Relaxed structures: Ti3Pd2Al2

One point defect at a time was put into Ti3Pd2Al2: Al vacancy; Pd-on-Ti antisite (next to 6 Al, 4 Pd and 4 Ti); C interstitial. The perfect cell has 28 atoms. Its lattice was held, and the atoms relaxed.

A neutral Al vacancy in Ti3Pd2Al2 (R-3m), 28-atom cell, spin-polarized, relaxed in r2SCAN (doubtful):
{"group": "R3m", "cell": {"a": 8.863, "c": 19.454}, "sites": [["Al", "3a", 0, 0, 0.0729], ["Al", "9b", 0.1671, 0.3341, 0.2615], ["Al", "9b", 0.1718, 0.3437, 0.4156], ["Pd", "3a", 0, 0, 0.2214], ["Pd", "3a", 0, 0, 0.8499], ["Pd", "9b", 0.0204, 0.5102, 0.2165], ["Pd", "9b", 0.1684, 0.3368, 0.1014], ["Ti", "3a", 0, 0, 0.3519], ["Ti", "3a", 0, 0, 0.4989], ["Ti", "3a", 0, 0, 0.6805], ["Ti", "9b", 0.0058, 0.5029, 0.3547], ["Ti", "9b", 0.0853, 0.5427, 0.6241], ["Ti", "9b", 0.1715, 0.343, 0.8263]]}

A neutral Al vacancy in Ti3Pd2Al2 (R-3m), 28-atom cell, spin-polarized, relaxed in PBEsol:
{"group": "R3m", "cell": {"a": 8.839, "c": 18.852}, "sites": [["Al", "3a", 0, 0, 0.0733], ["Al", "9b", 0.0037, 0.5019, 0.9267], ["Al", "9b", 0.1717, 0.3434, 0.4145], ["Pd", "3a", 0, 0, 0.2187], ["Pd", "3a", 0, 0, 0.8451], ["Pd", "9b", 0.0196, 0.5098, 0.2169], ["Pd", "9b", 0.1699, 0.3399, 0.1035], ["Ti", "3a", 0, 0, 0.3521], ["Ti", "3a", 0, 0, 0.5021], ["Ti", "3a", 0, 0, 0.6791], ["Ti", "9b", 0.0075, 0.5038, 0.3559], ["Ti", "9b", 0.0876, 0.5438, 0.6247], ["Ti", "9b", 0.1703, 0.3406, 0.8263]]}

A neutral Pd-on-Ti antisite (next to 6 Al, 4 Pd and 4 Ti) in Ti3Pd2Al2 (R-3m), 28-atom cell, spin-polarized, relaxed in r2SCAN:
{"group": "R3m", "cell": {"a": 8.863, "c": 19.454}, "sites": [["Al", "3a", 0, 0, 0.4169], ["Al", "3a", 0, 0, 0.5732], ["Al", "9b", 0.0066, 0.5033, 0.5831], ["Al", "9b", 0.1677, 0.3355, 0.7584], ["Pd", "3a", 0, 0, 0.127], ["Pd", "3a", 0, 0, 0.2741], ["Pd", "3a", 0, 0, 0.7169], ["Pd", "9b", 0.1667, 0.3333, 0.6149], ["Pd", "9b", 0.1713, 0.3427, 0.0545], ["Ti", "3a", 0, 0, 0.8531], ["Ti", "3a", 0, 0, 0.9983], ["Ti", "9b", 0.0088, 0.5044, 0.1464], ["Ti", "9b", 0.0206, 0.5103, 0.8562], ["Ti", "9b", 0.1669, 0.3337, 0.3334]]}

A neutral Pd-on-Ti antisite (next to 6 Al, 4 Pd and 4 Ti) in Ti3Pd2Al2 (R-3m), 28-atom cell, spin-polarized, relaxed in PBEsol:
{"group": "R3m", "cell": {"a": 8.839, "c": 18.852}, "sites": [["Al", "3a", 0, 0, 0.4194], ["Al", "3a", 0, 0, 0.5708], ["Al", "9b", 0.0076, 0.5038, 0.5793], ["Al", "9b", 0.167, 0.334, 0.761], ["Pd", "3a", 0, 0, 0.1276], ["Pd", "3a", 0, 0, 0.2757], ["Pd", "3a", 0, 0, 0.7145], ["Pd", "9b", 0.1672, 0.3345, 0.6177], ["Pd", "9b", 0.1707, 0.3413, 0.0526], ["Ti", "3a", 0, 0, 0.8518], ["Ti", "3a", 0, 0, 0.9972], ["Ti", "9b", 0.0093, 0.5047, 0.1466], ["Ti", "9b", 0.0188, 0.5094, 0.8567], ["Ti", "9b", 0.1667, 0.3333, 0.3338]]}

A neutral C interstitial in Ti3Pd2Al2 (R-3m), 28-atom cell, spin-polarized, relaxed in r2SCAN:
{"group": "R-3m", "cell": {"a": 8.863, "c": 19.454}, "sites": [["Al", "6c", 0, 0, 0.4003], ["Al", "18h", 0.0014, 0.5007, 0.4229], ["C", "3b", 0, 0, 0.5], ["Pd", "6c", 0, 0, 0.2718], ["Pd", "18h", 0.0081, 0.5041, 0.7187], ["Ti", "3a", 0, 0, 0], ["Ti", "6c", 0, 0, 0.1428], ["Ti", "9e", 0, 0.5, 0], ["Ti", "18h", 0.0204, 0.5102, 0.142]]}

A neutral C interstitial in Ti3Pd2Al2 (R-3m), 28-atom cell, spin-polarized, relaxed in PBEsol:
{"group": "R-3m", "cell": {"a": 8.839, "c": 18.852}, "sites": [["Al", "6c", 0, 0, 0.398], ["Al", "18h", 0.0024, 0.5012, 0.4254], ["C", "3b", 0, 0, 0.5], ["Pd", "6c", 0, 0, 0.2687], ["Pd", "18h", 0.007, 0.5035, 0.7164], ["Ti", "3a", 0, 0, 0], ["Ti", "6c", 0, 0, 0.1389], ["Ti", "9e", 0, 0.5, 0], ["Ti", "18h", 0.0234, 0.5117, 0.1416]]}
